Gd2Co2Ni7Sn (Cmmm)

The starting structure is that of La2Ni9Al (Cmmm), with La replaced by Gd, the Ni on one of its sites replaced by Co, and Al replaced by Sn.

Method
VASP relaxed the atoms and the lattice in PBE+U, with PBE PAW potentials (Co, Ni_pv, Sn_d, Gd), a 520 eV cutoff, Gaussian smearing of 0.1 eV, U = 6 eV on Gd f and 6×6×3 k-points along the computed cell's own vectors. The spins are collinear and spin–orbit coupling is left out, so no moment has an orbital part. An atom's moment is the part within a sphere round it, so the atoms' moments needn't add up to the cell's. In a test, such moments on V to Ni lay typically 0.2 to 0.4 μB from measured ordered moments. In a test, a search of spin orders like the one below ended with antiparallel spins for three in four known antiferromagnets, and with parallel ones for seven in eight ferromagnets.

Computing times, on virtual CPUs of a shared server
Method | k-points | Work | Runs | Total CPU time
PBE+U (VASP) | 6×6×3 | 1 cell of 12 atoms, relaxed | 5 | 52 h
A total includes any relaxation, mostly from another method's geometry, and further runs for band edges, spin states, other properties or references, whose cells and meshes can differ.

The PBE+U formation energy is against the pure elements, each relaxed by the same method, and has no fitted corrections. In a test on known compounds, such values lay typically 0.05 eV per atom from measured enthalpies, and over 0.18 in one case of ten. It doesn't show whether the crystal is stable against other compounds.

Structure
The crystal is orthorhombic (Cmmm). Its 12-atom cell in POSCAR format:
Gd2Co2Ni7Sn
1.0
2.4509 -4.4146 0
2.4509 4.4146 0
0 0 8.1231
Co Ni Sn Gd
2 7 1 2
Direct
0 0.5 0
0.5 0 0
0.6779 0.3221 0.7571
0.6779 0.3221 0.2429
0.5 0.5 0
0.3221 0.6779 0.7571
0.5 0 0.5
0.3221 0.6779 0.2429
0 0.5 0.5
0.5 0.5 0.5
0 0 0.7717
0 0 0.2283

Spin moments in μB, in the same order of atoms:
PBE+U: −1.40 −1.40 −0.26 −0.26 −0.47 −0.26 −0.13 −0.26 −0.13 0.01 6.97 6.97

Results
Net spin moment of the 12-atom cell: PBE+U gives 10.40 μB
Formation energy: PBE+U gives −0.280 eV/atom
Volume: PBE+U gives 14.65 Å³ per atom

In PBE+U the state given has antiparallel spins that don't cancel, and no gap or one of under 0.1 eV. Its spins started with sizes of 2.5 μB on Co, 1.5 μB on Ni and 7 μB on Gd. The crystal was first relaxed from a start with the spin of Gd opposed to those of the 3d metals, and two other patterns of signs were then tried at that geometry. The first state is the one given. The nearest other had antiparallel spins that cancel, and lay within 1 meV per atom of Co, Gd or Ni of it, above or below. So small a difference leaves the true order open. The relaxation kept the symmetry of the atoms and their starting spins. Any distortions of under 0.02 Å were then averaged out.